Relaxed structures: Sn2S3Se

A uniaxial stress strained Sn2S3Se along [010]. Positive strain is tensile. Indices refer to the conventional cell of the ordered crystal (Pmc21). On the hexagonal axes of the simpler crystal in which S and Se aren't told apart, [010] is of the type <10-10>. The atoms and the rest of the lattice relaxed, so that the only stress is the imposed one.

Sn2S3Se (Pmc21), -1.2% uniaxial strain along [010], relaxed in PBE+D3(BJ) (VASP):
{"group": "Pmc2_1", "cell": {"a": 3.721, "b": 6.337, "c": 11.862}, "sites": [["S", "2a", 0, 0.0015, 0.4986], ["S", "2a", 0, 0.3353, 0.7467], ["S", "2b", 0.5, 0.4976, 0.9979], ["Se", "2b", 0.5, 0.1661, 0.2607], ["Sn", "2a", 0, 0.3332, 0.1227], ["Sn", "2b", 0.5, 0.17, 0.6234]]}

Sn2S3Se (Pmc21), +1.2% uniaxial strain along [010], relaxed in PBE+D3(BJ) (VASP):
{"group": "Pmc2_1", "cell": {"a": 3.7, "b": 6.491, "c": 11.775}, "sites": [["S", "2a", 0, 0.0015, 0.9988], ["S", "2a", 0, 0.3337, 0.7468], ["S", "2b", 0.5, 0.4991, 0.4978], ["Se", "2b", 0.5, 0.1677, 0.2606], ["Sn", "2a", 0, 0.3362, 0.1226], ["Sn", "2b", 0.5, 0.1676, 0.6235]]}

Sn2S3Se (Pmc21), +2.4% uniaxial strain along [010], relaxed in PBE+D3(BJ) (VASP):
{"group": "Pmc2_1", "cell": {"a": 3.692, "b": 6.568, "c": 11.725}, "sites": [["S", "2a", 0, 0.0025, 0.9989], ["S", "2a", 0, 0.3328, 0.7468], ["S", "2b", 0.5, 0.4979, 0.4977], ["Se", "2b", 0.5, 0.1686, 0.2605], ["Sn", "2a", 0, 0.3376, 0.1225], ["Sn", "2b", 0.5, 0.1665, 0.6236]]}

Sn2S3Se (Pmc21), +2.4% uniaxial strain along [010], other dimensions held, relaxed in PBE+D3(BJ) (VASP):
{"group": "Pmc2_1", "cell": {"a": 3.707, "b": 6.568, "c": 11.821}, "sites": [["S", "2a", 0, 0.0018, 0.9999], ["S", "2a", 0, 0.3333, 0.7456], ["S", "2b", 0.5, 0.4987, 0.4989], ["Se", "2b", 0.5, 0.168, 0.2594], ["Sn", "2a", 0, 0.3368, 0.1226], ["Sn", "2b", 0.5, 0.1672, 0.6235]]}
